Relaxed structures: In4Ga4Se7Te

One point defect at a time was put into In4Ga4Se7Te: Ga-on-In antisite (site 1 of 4); In vacancy (site 3 of 4); O interstitial. The perfect cell has 32 atoms. Its lattice was held, and the atoms relaxed.

In4Ga4Se7Te (Pm), relaxed in r2SCAN+D3(BJ)-ATM:
{"group": "Pm", "cell": {"a": 6.808, "b": 3.931, "c": 16.766, "beta": 90.37}, "sites": [["Ga", "1a", 0.3314, 0, 0.1638], ["Ga", "1a", 0.6565, 0, 0.6683], ["Ga", "1b", 0.8394, 0.5, 0.1741], ["Ga", "1b", 0.8492, 0.5, 0.3207], ["In", "1a", 0.3264, 0, 0.3181], ["In", "1a", 0.6612, 0, 0.8255], ["In", "1b", 0.1675, 0.5, 0.8367], ["In", "1b", 0.1679, 0.5, 0.6717], ["Se", "1a", 0.3398, 0, 0.9125], ["Se", "1a", 0.3424, 0, 0.5946], ["Se", "1a", 0.6724, 0, 0.1084], ["Se", "1b", 0.1583, 0.5, 0.3954], ["Se", "1b", 0.1625, 0.5, 0.1008], ["Se", "1b", 0.8146, 0.5, 0.6032], ["Se", "1b", 0.8255, 0.5, 0.9061], ["Te", "1a", 0.6849, 0, 0.4001]]}

A neutral Ga-on-In antisite (site 1 of 4) in In4Ga4Se7Te (Pm), 32-atom cell, relaxed in r2SCAN+D3(BJ):
32
Lattice="0 -7.8526 0 -6.7989 3.9263 0.0225 0.0548 -3.9263 -16.6922" pbc="T T T"
Se -2.184 -9.816 -14.929
Se -5.628 -7.823 -14.94
Se -5.628 -3.955 -14.94
Se -2.212 -5.889 -14.823
Ga -4.487 -1.963 -13.95
Ga -1.059 -7.872 -13.796
Ga -4.502 -5.889 -13.787
Ga -1.059 -3.907 -13.796
Ga -1.001 -7.891 -11.354
Ga -1.001 -3.888 -11.354
In -4.506 -1.963 -11.375
Ga -4.547 -5.889 -11.336
Se -5.641 -4.013 -10.165
Se -5.641 0.087 -10.165
Te -2.184 -5.889 -10.101
Te -2.107 -1.963 -9.953
Se -4.448 -5.889 -6.765
Se -4.454 -1.963 -6.768
Se -1.236 -7.848 -6.632
Se -1.236 -3.931 -6.632
Ga -2.318 -5.889 -5.531
In -5.638 -3.927 -5.462
Ga -2.316 -1.963 -5.542
In -5.638 0.001 -5.462
In -2.296 -5.889 -2.896
In -2.297 -1.963 -2.907
In -5.652 -3.925 -2.697
In -5.652 -0.002 -2.697
Se -1.183 -3.923 -1.55
Se -1.183 -0.004 -1.55
Se -4.483 -1.963 -1.43
Se -4.489 1.963 -1.428

A neutral Ga-on-In antisite (site 1 of 4) in In4Ga4Se7Te (Pm), 32-atom cell, relaxed in rVV10:
32
Lattice="0 -8.0517 0 -6.9629 4.0258 0.0254 0.0634 -4.0258 -16.5844" pbc="T T T"
Se -2.232 -10.065 -14.888
Se -5.757 -8.023 -14.9
Se -5.757 -4.055 -14.9
Se -2.261 -6.039 -14.797
Ga -4.59 -2.013 -13.886
Ga -1.08 -8.066 -13.742
Ga -4.601 -6.039 -13.729
Ga -1.08 -4.011 -13.742
In -4.61 -2.013 -11.255
Ga -1.022 -8.083 -11.248
Ga -4.645 -6.039 -11.224
Ga -1.022 -3.994 -11.248
Te -2.228 -6.039 -9.964
Se -5.772 -4.115 -10.031
Se -5.772 0.089 -10.031
Te -2.146 -2.013 -9.834
Se -4.555 -6.039 -6.78
Se -4.56 -2.013 -6.784
Se -1.267 -8.047 -6.656
Se -1.267 -4.031 -6.656
Ga -2.367 -6.039 -5.524
In -5.779 -4.027 -5.467
Ga -2.366 -2.013 -5.533
In -5.779 0.001 -5.467
In -2.344 -6.039 -2.837
In -2.344 -2.013 -2.846
In -5.791 -4.024 -2.65
In -5.791 -0.002 -2.65
Se -1.206 -4.023 -1.473
Se -1.206 -0.003 -1.473
Se -4.594 -2.013 -1.366
Se -4.6 2.013 -1.365

A neutral Ga-on-In antisite (site 1 of 4) in In4Ga4Se7Te (Pm), 32-atom cell, relaxed in r2SCAN+D3(BJ)-ATM:
32
Lattice="0 -7.8622 0 -6.808 3.9311 0.0224 0.0543 -3.9311 -16.7655" pbc="T T T"
Se -2.187 -9.828 -14.984
Se -5.635 -7.833 -14.995
Se -5.635 -3.96 -14.995
Se -2.215 -5.897 -14.879
Ga -4.492 -1.966 -14.007
Ga -1.06 -7.881 -13.852
Ga -1.06 -3.912 -13.852
Ga -4.507 -5.897 -13.845
Ga -1.003 -7.901 -11.407
Ga -4.552 -5.897 -11.392
Ga -1.003 -3.892 -11.407
In -4.51 -1.966 -11.43
Te -2.187 -5.897 -10.157
Se -5.648 -4.019 -10.223
Se -5.648 0.088 -10.223
Te -2.109 -1.966 -10.007
Se -4.455 -5.897 -6.782
Se -4.459 -1.966 -6.784
Se -1.239 -7.858 -6.65
Se -1.239 -3.935 -6.65
Ga -2.32 -1.966 -5.559
Ga -2.322 -5.897 -5.55
In -5.647 -3.932 -5.482
In -5.647 0.001 -5.482
In -2.301 -5.897 -2.912
In -2.301 -1.966 -2.922
In -5.661 -3.93 -2.715
In -5.661 -0.001 -2.715
Se -1.185 -3.928 -1.569
Se -1.185 -0.003 -1.569
Se -4.491 -1.966 -1.449
Se -4.496 1.966 -1.446

A neutral In vacancy (site 3 of 4) in In4Ga4Se7Te (Pm), 32-atom cell, relaxed in r2SCAN+D3(BJ):
31
Lattice="0 -7.8526 0 -6.7989 3.9263 0.0225 0.0548 -3.9263 -16.6922" pbc="T T T"
Se -5.6 -7.853 -14.973
Se -5.606 -3.926 -14.971
Se -2.143 -9.816 -14.855
Se -2.143 -5.889 -14.855
Ga -4.462 -5.887 -13.91
Ga -4.462 -1.965 -13.91
Ga -1.007 -7.853 -13.751
Ga -1.008 -3.926 -13.76
Ga -0.937 -7.853 -11.28
In -4.489 -5.891 -11.315
Ga -0.936 -3.926 -11.29
In -4.489 -1.962 -11.315
Se -5.634 -3.926 -10.019
Se -5.639 0 -10.02
Te -2.058 -5.887 -9.945
Te -2.058 -1.965 -9.945
Se -4.149 -5.962 -6.713
Se -4.149 -1.891 -6.713
Se -1.032 -7.853 -6.627
In -5.338 -3.926 -5.713
Se -0.518 -3.926 -5.673
Ga -2.13 -5.932 -5.487
Ga -2.13 -1.921 -5.487
In -6.331 0 -3.155
In -5.926 -3.926 -2.983
In -2.548 -6.014 -2.906
In -2.548 -1.838 -2.906
Se -4.937 -1.793 -1.826
Se -4.937 1.793 -1.826
Se -1.616 -3.926 -1.578
Se -1.301 0 -1.501

A neutral In vacancy (site 3 of 4) in In4Ga4Se7Te (Pm), 32-atom cell, relaxed in rVV10:
31
Lattice="0 -8.0517 0 -6.9629 4.0258 0.0254 0.0634 -4.0258 -16.5844" pbc="T T T"
Se -5.731 -8.052 -14.952
Se -5.735 -4.026 -14.951
Se -2.193 -10.066 -14.84
Se -2.193 -6.037 -14.84
Ga -4.564 -6.037 -13.863
Ga -4.564 -2.015 -13.863
Ga -1.03 -8.052 -13.71
Ga -1.033 -4.026 -13.717
Ga -0.959 -8.052 -11.186
In -4.588 -6.042 -11.211
Ga -0.958 -4.026 -11.19
In -4.588 -2.01 -11.211
Se -5.765 -4.026 -9.902
Se -5.77 0 -9.895
Te -2.102 -6.038 -9.82
Te -2.102 -2.013 -9.82
Se -4.264 -6.133 -6.712
Se -4.264 -1.919 -6.712
Se -1.069 -8.052 -6.636
In -5.469 -4.026 -5.736
Se -0.508 -4.026 -5.679
Ga -2.186 -6.07 -5.47
Ga -2.186 -1.982 -5.47
In -6.464 0 -3.09
In -6.053 -4.026 -2.945
In -2.607 -6.159 -2.834
In -2.607 -1.893 -2.834
Se -5.052 -1.847 -1.736
Se -5.052 1.847 -1.736
Se -1.637 -4.026 -1.486
Se -1.32 0 -1.433

A neutral In vacancy (site 3 of 4) in In4Ga4Se7Te (Pm), 32-atom cell, relaxed in r2SCAN+D3(BJ)-ATM:
31
Lattice="0 -7.8622 0 -6.808 3.9311 0.0224 0.0543 -3.9311 -16.7655" pbc="T T T"
Se -5.607 -7.862 -15.026
Se -5.612 -3.931 -15.024
Se -2.145 -9.828 -14.909
Se -2.145 -5.896 -14.909
Ga -4.467 -5.894 -13.964
Ga -4.467 -1.968 -13.964
Ga -1.008 -7.862 -13.806
Ga -1.01 -3.931 -13.814
In -4.494 -5.898 -11.369
In -4.494 -1.964 -11.369
Ga -0.939 -7.862 -11.334
Ga -0.939 -3.931 -11.343
Se -5.643 -3.931 -10.076
Se -5.647 0 -10.077
Te -2.061 -5.895 -9.999
Te -2.061 -1.967 -9.999
Se -4.15 -5.964 -6.736
Se -4.15 -1.898 -6.736
Se -1.034 -7.862 -6.645
In -5.345 -3.931 -5.733
Se -0.52 -3.931 -5.688
Ga -2.133 -5.939 -5.506
Ga -2.133 -1.923 -5.506
In -6.343 0 -3.169
In -5.935 -3.931 -3.002
In -2.553 -6.022 -2.923
In -2.553 -1.84 -2.923
Se -4.946 -1.795 -1.846
Se -4.946 1.795 -1.846
Se -1.622 -3.931 -1.596
Se -1.304 0 -1.521

A neutral O interstitial in In4Ga4Se7Te (Pm), 32-atom cell, relaxed in r2SCAN+D3(BJ):
33
Lattice="0 -7.8526 0 -6.7989 3.9263 0.0225 0.0548 -3.9263 -16.6922" pbc="T T T"
Se -5.638 -7.839 -15.027
Se -5.638 -3.94 -15.027
Se -2.174 -9.816 -14.93
Se -2.18 -5.889 -14.923
Ga -4.492 -5.889 -13.965
Ga -4.5 -1.963 -13.995
Ga -1.043 -7.851 -13.829
Ga -1.043 -3.928 -13.829
Ga -0.989 -7.856 -11.378
In -4.544 -5.889 -11.388
Ga -0.989 -3.922 -11.378
In -4.54 -1.963 -11.417
Se -5.692 -3.916 -10.11
Se -5.692 -0.01 -10.11
Te -2.101 -5.889 -10.045
Te -2.113 -1.963 -10.044
Se -4.553 -5.889 -7.063
Se -4.426 -1.963 -6.779
Se -1.186 -7.878 -6.746
Se -1.186 -3.901 -6.746
Ga -2.38 -5.889 -5.931
Ga -2.266 -1.963 -5.62
In -5.584 -3.991 -5.544
In -5.584 0.065 -5.544
O -2.881 -5.889 -4.232
In -2.239 -1.963 -2.994
In -5.569 -3.986 -2.778
In -5.569 0.059 -2.778
In -2.26 -5.889 -2.328
Se -4.444 -1.963 -1.554
Se -1.057 -3.797 -1.498
Se -1.057 -0.129 -1.498
Se -4.608 1.963 -1.248

A neutral O interstitial in In4Ga4Se7Te (Pm), 32-atom cell, relaxed in rVV10:
33
Lattice="0 -8.0517 0 -6.9629 4.0258 0.0254 0.0634 -4.0258 -16.5844" pbc="T T T"
Se -5.763 -8.036 -14.98
Se -5.763 -4.041 -14.98
Se -2.222 -10.065 -14.891
Se -2.229 -6.039 -14.891
Ga -4.591 -6.039 -13.896
Ga -4.599 -2.013 -13.923
Ga -1.065 -8.049 -13.775
Ga -1.065 -4.028 -13.775
Ga -1.013 -8.056 -11.28
In -4.643 -6.039 -11.27
Ga -1.013 -4.021 -11.28
In -4.641 -2.013 -11.295
Se -5.829 -4.016 -9.983
Se -5.829 -0.01 -9.983
Te -2.139 -6.039 -9.926
Te -2.152 -2.013 -9.92
Se -4.657 -6.039 -7.079
Se -1.216 -8.071 -6.752
Se -1.216 -4.007 -6.752
Se -4.527 -2.013 -6.807
Ga -2.438 -6.039 -5.908
Ga -2.321 -2.013 -5.607
In -5.713 -4.085 -5.547
In -5.713 0.059 -5.547
O -3.018 -6.039 -4.197
In -2.292 -2.013 -2.936
In -5.689 -4.08 -2.734
In -5.689 0.054 -2.734
In -2.306 -6.039 -2.28
Se -4.548 -2.013 -1.476
Se -1.072 -3.899 -1.439
Se -1.072 -0.127 -1.439
Se -4.712 2.013 -1.189

A neutral O interstitial in In4Ga4Se7Te (Pm), 32-atom cell, relaxed in r2SCAN+D3(BJ)-ATM:
33
Lattice="0 -7.8622 0 -6.808 3.9311 0.0224 0.0543 -3.9311 -16.7655" pbc="T T T"
Se -5.648 -7.85 -15.083
Se -5.648 -3.943 -15.083
Se -2.179 -9.828 -14.985
Se -2.184 -5.897 -14.978
Ga -4.507 -1.966 -14.051
Ga -4.5 -5.897 -14.022
Ga -1.046 -7.861 -13.885
Ga -1.046 -3.933 -13.885
In -4.547 -1.966 -11.47
Ga -0.992 -7.866 -11.432
In -4.551 -5.897 -11.443
Ga -0.992 -3.927 -11.432
Se -5.702 -3.922 -10.167
Se -5.702 -0.009 -10.167
Te -2.106 -5.897 -10.1
Te -2.117 -1.966 -10.098
Se -4.557 -5.897 -7.083
Se -1.187 -7.887 -6.766
Se -1.187 -3.906 -6.766
Se -4.431 -1.966 -6.795
Ga -2.383 -5.897 -5.951
In -5.592 -3.997 -5.565
Ga -2.268 -1.966 -5.639
In -5.592 0.066 -5.565
O -2.881 -5.897 -4.251
In -2.24 -1.966 -3.01
In -5.576 -3.991 -2.796
In -5.576 0.06 -2.796
In -2.264 -5.897 -2.345
Se -4.45 -1.966 -1.574
Se -1.057 -3.803 -1.516
Se -1.057 -0.128 -1.516
Se -4.613 1.966 -1.265
